Relaxed structures: BaSr3F8

Biaxial strain was applied to BaSr3F8 in the (0001) plane. Positive strain is tensile. Indices refer to the conventional cell of the ordered crystal (R-3m). On the cubic axes of the simpler crystal in which Sr and Ba aren't told apart, (0001) is of the type {111}. The atoms and the rest of the lattice relaxed, so that the only stress is the imposed one.

BaSr3F8 (R-3m), -1% biaxial strain in the (0001) plane, relaxed in PBEsol (VASP):
{"group": "R-3m", "cell": {"a": 4.114, "c": 41.043}, "sites": [["Ba", "3b", 0, 0, 0.5], ["F", "6c", 0, 0, 0.0606], ["F", "6c", 0, 0, 0.1918], ["F", "6c", 0, 0, 0.3134], ["F", "6c", 0, 0, 0.4338], ["Sr", "3a", 0, 0, 0], ["Sr", "6c", 0, 0, 0.2529]]}

BaSr3F8 (R-3m), -0.5% biaxial strain in the (0001) plane, relaxed in PBEsol (VASP):
{"group": "R-3m", "cell": {"a": 4.135, "c": 40.858}, "sites": [["Ba", "3b", 0, 0, 0.5], ["F", "6c", 0, 0, 0.0607], ["F", "6c", 0, 0, 0.1916], ["F", "6c", 0, 0, 0.3136], ["F", "6c", 0, 0, 0.4337], ["Sr", "3a", 0, 0, 0], ["Sr", "6c", 0, 0, 0.2529]]}

BaSr3F8 (R-3m), +0.5% biaxial strain in the (0001) plane, relaxed in PBEsol (VASP):
{"group": "R-3m", "cell": {"a": 4.176, "c": 40.493}, "sites": [["Ba", "3b", 0, 0, 0.5], ["F", "6c", 0, 0, 0.061], ["F", "6c", 0, 0, 0.1913], ["F", "6c", 0, 0, 0.3139], ["F", "6c", 0, 0, 0.4334], ["Sr", "3a", 0, 0, 0], ["Sr", "6c", 0, 0, 0.2529]]}

BaSr3F8 (R-3m), +1% biaxial strain in the (0001) plane, relaxed in PBEsol (VASP):
{"group": "R-3m", "cell": {"a": 4.197, "c": 40.314}, "sites": [["Ba", "3b", 0, 0, 0.5], ["F", "6c", 0, 0, 0.0612], ["F", "6c", 0, 0, 0.1911], ["F", "6c", 0, 0, 0.314], ["F", "6c", 0, 0, 0.4332], ["Sr", "3a", 0, 0, 0], ["Sr", "6c", 0, 0, 0.2529]]}

BaSr3F8 (R-3m), +1% biaxial strain in the (0001) plane, other dimensions held, relaxed in PBEsol (VASP):
{"group": "R-3m", "cell": {"a": 4.197, "c": 40.675}, "sites": [["Ba", "3b", 0, 0, 0.5], ["F", "6c", 0, 0, 0.061], ["F", "6c", 0, 0, 0.1912], ["F", "6c", 0, 0, 0.3138], ["F", "6c", 0, 0, 0.4333], ["Sr", "3a", 0, 0, 0], ["Sr", "6c", 0, 0, 0.2529]]}
